Relaxed structures: HfZrCGe

In HfZrCGe, every Hf atom was replaced by Ti, Nb or Ta. Each began in the structure of HfZrCGe, and the atoms and the lattice relaxed within its symmetry.

HfZrCGe (P-6m2), relaxed in rev-vdW-DF2 (VASP):
{"group": "P-6m2", "cell": {"a": 3.304, "c": 13.622}, "sites": [["C", "2i", "2/3", "1/3", 0.255], ["Ge", "1a", 0, 0, 0], ["Ge", "1d", "1/3", "2/3", 0.5], ["Hf", "2g", 0, 0, 0.3446], ["Zr", "2h", "1/3", "2/3", 0.159]]}

HfZrCGe (P-6m2), relaxed in TM (VASP):
{"group": "P-6m2", "cell": {"a": 3.288, "c": 13.596}, "sites": [["C", "2i", "2/3", "1/3", 0.2554], ["Ge", "1a", 0, 0, 0], ["Ge", "1d", "1/3", "2/3", 0.5], ["Hf", "2g", 0, 0, 0.345], ["Zr", "2h", "1/3", "2/3", 0.1591]]}

HfZrCGe (P-6m2), relaxed in HSE12s (our DFT code):
{"group": "P-6m2", "cell": {"a": 3.299, "c": 13.675}, "sites": [["C", "2i", "2/3", "1/3", 0.2537], ["Ge", "1a", 0, 0, 0], ["Ge", "1d", "1/3", "2/3", 0.5], ["Hf", "2g", 0, 0, 0.343], ["Zr", "2h", "1/3", "2/3", 0.1594]]}

HfZrCGe (P-6m2), relaxed in optB88-vdW (CP2K):
{"group": "P-6m2", "cell": {"a": 3.322, "c": 13.696}, "sites": [["C", "2i", "2/3", "1/3", 0.2559], ["Ge", "1a", 0, 0, 0], ["Ge", "1d", "1/3", "2/3", 0.5], ["Hf", "2g", 0, 0, 0.3432], ["Zr", "2h", "1/3", "2/3", 0.16]]}

TiZrCGe (P-6m2), relaxed in PBEsol (our DFT code):
{"group": "P-6m2", "cell": {"a": 3.178, "c": 13.326}, "sites": [["C", "2i", "2/3", "1/3", 0.2666], ["Ge", "1a", 0, 0, 0], ["Ge", "1d", "1/3", "2/3", 0.5], ["Ti", "2g", 0, 0, 0.3484], ["Zr", "2h", "1/3", "2/3", 0.1662]]}

TiZrCGe (P-6m2), relaxed in rev-vdW-DF2 (VASP):
{"group": "P-6m2", "cell": {"a": 3.203, "c": 13.365}, "sites": [["C", "2i", "2/3", "1/3", 0.2666], ["Ge", "1a", 0, 0, 0], ["Ge", "1d", "1/3", "2/3", 0.5], ["Ti", "2g", 0, 0, 0.3485], ["Zr", "2h", "1/3", "2/3", 0.1661]]}

TiZrCGe (P-6m2), relaxed in r2SCAN+SOC (our DFT code):
{"group": "P-6m2", "cell": {"a": 3.214, "c": 13.343}, "sites": [["C", "2i", "2/3", "1/3", 0.2666], ["Ge", "1a", 0, 0, 0], ["Ge", "1d", "1/3", "2/3", 0.5], ["Ti", "2g", 0, 0, 0.3484], ["Zr", "2h", "1/3", "2/3", 0.166]]}

TiZrCGe (P-6m2), relaxed in TM (VASP):
{"group": "P-6m2", "cell": {"a": 3.19, "c": 13.335}, "sites": [["C", "2i", "2/3", "1/3", 0.2667], ["Ge", "1a", 0, 0, 0], ["Ge", "1d", "1/3", "2/3", 0.5], ["Ti", "2g", 0, 0, 0.349], ["Zr", "2h", "1/3", "2/3", 0.1658]]}

TiZrCGe (P-6m2), relaxed in HSE12s (our DFT code):
{"group": "P-6m2", "cell": {"a": 3.185, "c": 13.366}, "sites": [["C", "2i", "2/3", "1/3", 0.2672], ["Ge", "1a", 0, 0, 0], ["Ge", "1d", "1/3", "2/3", 0.5], ["Ti", "2g", 0, 0, 0.3473], ["Zr", "2h", "1/3", "2/3", 0.1666]]}

TiZrCGe (P-6m2), relaxed in HSE06 (our DFT code):
{"group": "P-6m2", "cell": {"a": 3.189, "c": 13.373}, "sites": [["C", "2i", "2/3", "1/3", 0.2667], ["Ge", "1a", 0, 0, 0], ["Ge", "1d", "1/3", "2/3", 0.5], ["Ti", "2g", 0, 0, 0.3473], ["Zr", "2h", "1/3", "2/3", 0.1665]]}

NbZrCGe (P-6m2), relaxed in PBEsol (our DFT code):
{"group": "P-6m2", "cell": {"a": 3.242, "c": 13.174}, "sites": [["C", "2i", "2/3", "1/3", 0.2621], ["Ge", "1a", 0, 0, 0], ["Ge", "1d", "1/3", "2/3", 0.5], ["Nb", "2g", 0, 0, 0.351], ["Zr", "2h", "1/3", "2/3", 0.1641]]}

NbZrCGe (P-6m2), relaxed in rev-vdW-DF2 (VASP):
{"group": "P-6m2", "cell": {"a": 3.272, "c": 13.174}, "sites": [["C", "2i", "2/3", "1/3", 0.2625], ["Ge", "1a", 0, 0, 0], ["Ge", "1d", "1/3", "2/3", 0.5], ["Nb", "2g", 0, 0, 0.3517], ["Zr", "2h", "1/3", "2/3", 0.1643]]}

NbZrCGe (P-6m2), relaxed in r2SCAN+SOC (our DFT code):
{"group": "P-6m2", "cell": {"a": 3.289, "c": 13.114}, "sites": [["C", "2i", "2/3", "1/3", 0.2627], ["Ge", "1a", 0, 0, 0], ["Ge", "1d", "1/3", "2/3", 0.5], ["Nb", "2g", 0, 0, 0.3527], ["Zr", "2h", "1/3", "2/3", 0.1645]]}

NbZrCGe (P-6m2), relaxed in TM (VASP):
{"group": "P-6m2", "cell": {"a": 3.253, "c": 13.209}, "sites": [["C", "2i", "2/3", "1/3", 0.2621], ["Ge", "1a", 0, 0, 0], ["Ge", "1d", "1/3", "2/3", 0.5], ["Nb", "2g", 0, 0, 0.3513], ["Zr", "2h", "1/3", "2/3", 0.1638]]}

NbZrCGe (P-6m2), relaxed in HSE12s (our DFT code):
{"group": "P-6m2", "cell": {"a": 3.262, "c": 13.109}, "sites": [["C", "2i", "2/3", "1/3", 0.2635], ["Ge", "1a", 0, 0, 0], ["Ge", "1d", "1/3", "2/3", 0.5], ["Nb", "2g", 0, 0, 0.3529], ["Zr", "2h", "1/3", "2/3", 0.1658]]}

NbZrCGe (P-6m2), relaxed in HSE06 (our DFT code):
{"group": "P-6m2", "cell": {"a": 3.267, "c": 13.098}, "sites": [["C", "2i", "2/3", "1/3", 0.2633], ["Ge", "1a", 0, 0, 0], ["Ge", "1d", "1/3", "2/3", 0.5], ["Nb", "2g", 0, 0, 0.3531], ["Zr", "2h", "1/3", "2/3", 0.1657]]}

TaZrCGe (P-6m2), relaxed in PBEsol (our DFT code):
{"group": "P-6m2", "cell": {"a": 3.236, "c": 13.145}, "sites": [["C", "2i", "2/3", "1/3", 0.2641], ["Ge", "1a", 0, 0, 0], ["Ge", "1d", "1/3", "2/3", 0.5], ["Ta", "2g", 0, 0, 0.3519], ["Zr", "2h", "1/3", "2/3", 0.1644]]}

TaZrCGe (P-6m2), relaxed in rev-vdW-DF2 (VASP):
{"group": "P-6m2", "cell": {"a": 3.266, "c": 13.156}, "sites": [["C", "2i", "2/3", "1/3", 0.2644], ["Ge", "1a", 0, 0, 0], ["Ge", "1d", "1/3", "2/3", 0.5], ["Ta", "2g", 0, 0, 0.3525], ["Zr", "2h", "1/3", "2/3", 0.1646]]}

TaZrCGe (P-6m2), relaxed in r2SCAN+SOC (our DFT code):
{"group": "P-6m2", "cell": {"a": 3.277, "c": 13.092}, "sites": [["C", "2i", "2/3", "1/3", 0.2656], ["Ge", "1a", 0, 0, 0], ["Ge", "1d", "1/3", "2/3", 0.5], ["Ta", "2g", 0, 0, 0.3536], ["Zr", "2h", "1/3", "2/3", 0.1652]]}

TaZrCGe (P-6m2), relaxed in TM (VASP):
{"group": "P-6m2", "cell": {"a": 3.244, "c": 13.182}, "sites": [["C", "2i", "2/3", "1/3", 0.2642], ["Ge", "1a", 0, 0, 0], ["Ge", "1d", "1/3", "2/3", 0.5], ["Ta", "2g", 0, 0, 0.3522], ["Zr", "2h", "1/3", "2/3", 0.1642]]}

TaZrCGe (P-6m2), relaxed in HSE12s (our DFT code):
{"group": "P-6m2", "cell": {"a": 3.253, "c": 13.138}, "sites": [["C", "2i", "2/3", "1/3", 0.2649], ["Ge", "1a", 0, 0, 0], ["Ge", "1d", "1/3", "2/3", 0.5], ["Ta", "2g", 0, 0, 0.353], ["Zr", "2h", "1/3", "2/3", 0.1658]]}

TaZrCGe (P-6m2), relaxed in HSE06 (our DFT code):
{"group": "P-6m2", "cell": {"a": 3.259, "c": 13.116}, "sites": [["C", "2i", "2/3", "1/3", 0.265], ["Ge", "1a", 0, 0, 0], ["Ge", "1d", "1/3", "2/3", 0.5], ["Ta", "2g", 0, 0, 0.3534], ["Zr", "2h", "1/3", "2/3", 0.1658]]}

TaZrCGe (P-6m2), relaxed in optB88-vdW (CP2K):
{"group": "P-6m2", "cell": {"a": 3.282, "c": 13.241}, "sites": [["C", "2i", "2/3", "1/3", 0.2651], ["Ge", "1a", 0, 0, 0], ["Ge", "1d", "1/3", "2/3", 0.5], ["Ta", "2g", 0, 0, 0.3516], ["Zr", "2h", "1/3", "2/3", 0.1656]]}

TaZrCGe (P-6m2), held on the lattice of HfZrCGe, relaxed in r2SCAN (our DFT code):
{"group": "P-6m2", "cell": {"a": 3.318, "c": 13.59}, "sites": [["C", "2i", "2/3", "1/3", 0.2673], ["Ge", "1a", 0, 0, 0], ["Ge", "1d", "1/3", "2/3", 0.5], ["Ta", "2g", 0, 0, 0.3527], ["Zr", "2h", "1/3", "2/3", 0.1685]]}

TaZrCGe (P-6m2), held on the lattice of HfZrCGe, relaxed in PBEsol (our DFT code):
{"group": "P-6m2", "cell": {"a": 3.279, "c": 13.588}, "sites": [["C", "2i", "2/3", "1/3", 0.2654], ["Ge", "1a", 0, 0, 0], ["Ge", "1d", "1/3", "2/3", 0.5], ["Ta", "2g", 0, 0, 0.3507], ["Zr", "2h", "1/3", "2/3", 0.1674]]}

TaZrCGe (P-6m2), held on the lattice of HfZrCGe, relaxed in rev-vdW-DF2 (VASP):
{"group": "P-6m2", "cell": {"a": 3.304, "c": 13.622}, "sites": [["C", "2i", "2/3", "1/3", 0.2658], ["Ge", "1a", 0, 0, 0], ["Ge", "1d", "1/3", "2/3", 0.5], ["Ta", "2g", 0, 0, 0.3513], ["Zr", "2h", "1/3", "2/3", 0.1675]]}

TaZrCGe (P-6m2), held on the lattice of HfZrCGe, relaxed in r2SCAN+SOC (our DFT code):
{"group": "P-6m2", "cell": {"a": 3.316, "c": 13.585}, "sites": [["C", "2i", "2/3", "1/3", 0.2672], ["Ge", "1a", 0, 0, 0], ["Ge", "1d", "1/3", "2/3", 0.5], ["Ta", "2g", 0, 0, 0.3525], ["Zr", "2h", "1/3", "2/3", 0.1684]]}

TaZrCGe (P-6m2), held on the lattice of HfZrCGe, relaxed in TM (VASP):
{"group": "P-6m2", "cell": {"a": 3.289, "c": 13.596}, "sites": [["C", "2i", "2/3", "1/3", 0.2656], ["Ge", "1a", 0, 0, 0], ["Ge", "1d", "1/3", "2/3", 0.5], ["Ta", "2g", 0, 0, 0.3512], ["Zr", "2h", "1/3", "2/3", 0.1669]]}

TaZrCGe (P-6m2), held on the lattice of HfZrCGe, relaxed in HSE12s (our DFT code):
{"group": "P-6m2", "cell": {"a": 3.299, "c": 13.672}, "sites": [["C", "2i", "2/3", "1/3", 0.2663], ["Ge", "1a", 0, 0, 0], ["Ge", "1d", "1/3", "2/3", 0.5], ["Ta", "2g", 0, 0, 0.3512], ["Zr", "2h", "1/3", "2/3", 0.1691]]}

TaZrCGe (P-6m2), held on the lattice of HfZrCGe, relaxed in HSE06 (our DFT code):
{"group": "P-6m2", "cell": {"a": 3.299, "c": 13.674}, "sites": [["C", "2i", "2/3", "1/3", 0.2662], ["Ge", "1a", 0, 0, 0], ["Ge", "1d", "1/3", "2/3", 0.5], ["Ta", "2g", 0, 0, 0.3514], ["Zr", "2h", "1/3", "2/3", 0.1688]]}
